Relaxed structures: Al3B5As8

In Al3B5As8, every Al atom was replaced by Sc or In. Each began in the structure of Al3B5As8, and the atoms and the lattice relaxed within its symmetry.

Al3B5As8 (Pm), unstable to distortion according to a learned potential, relaxed in PBEsol:
{"group": "Pm", "cell": {"a": 6.201, "b": 3.293, "c": 12.805, "beta": 95.5}, "sites": [["Al", "1a", 0.0173, 0, 0.1849], ["Al", "1a", 0.7363, 0, 0.7909], ["Al", "1b", 0.5305, 0.5, 0.3129], ["As", "1a", 0.1369, 0, 0.8313], ["As", "1a", 0.3732, 0, 0.4316], ["As", "1a", 0.64, 0, 0.1086], ["As", "1a", 0.8459, 0, 0.5957], ["As", "1b", 0.1813, 0.5, 0.0666], ["As", "1b", 0.3479, 0.5, 0.6203], ["As", "1b", 0.6028, 0.5, 0.9249], ["As", "1b", 0.9067, 0.5, 0.3875], ["B", "1a", 0.0764, 0, 0.3535], ["B", "1a", 0.1805, 0, 0.6699], ["B", "1b", 0.2673, 0.5, 0.9097], ["B", "1b", 0.4725, 0.5, 0.1499], ["B", "1b", 0.6844, 0.5, 0.6618]]}

Sc3B5As8 (Pm), held on the lattice of Al3B5As8, relaxed in PBEsol:
{"group": "Pm", "cell": {"a": 6.2, "b": 3.293, "c": 12.805, "beta": 95.5}, "sites": [["As", "1a", 0.1395, 0, 0.8217], ["As", "1a", 0.3766, 0, 0.433], ["As", "1a", 0.5226, 0, 0.1256], ["As", "1a", 0.9614, 0, 0.5916], ["As", "1b", 0.0499, 0.5, 0.032], ["As", "1b", 0.4454, 0.5, 0.6248], ["As", "1b", 0.5735, 0.5, 0.9299], ["As", "1b", 0.9272, 0.5, 0.3588], ["B", "1a", 0.052, 0, 0.4348], ["B", "1a", 0.2828, 0, 0.6798], ["B", "1b", 0.2436, 0.5, 0.907], ["B", "1b", 0.3175, 0.5, 0.1392], ["B", "1b", 0.7989, 0.5, 0.6436], ["Sc", "1a", 0.0901, 0, 0.21], ["Sc", "1a", 0.6922, 0, 0.7716], ["Sc", "1b", 0.527, 0.5, 0.2964]]}
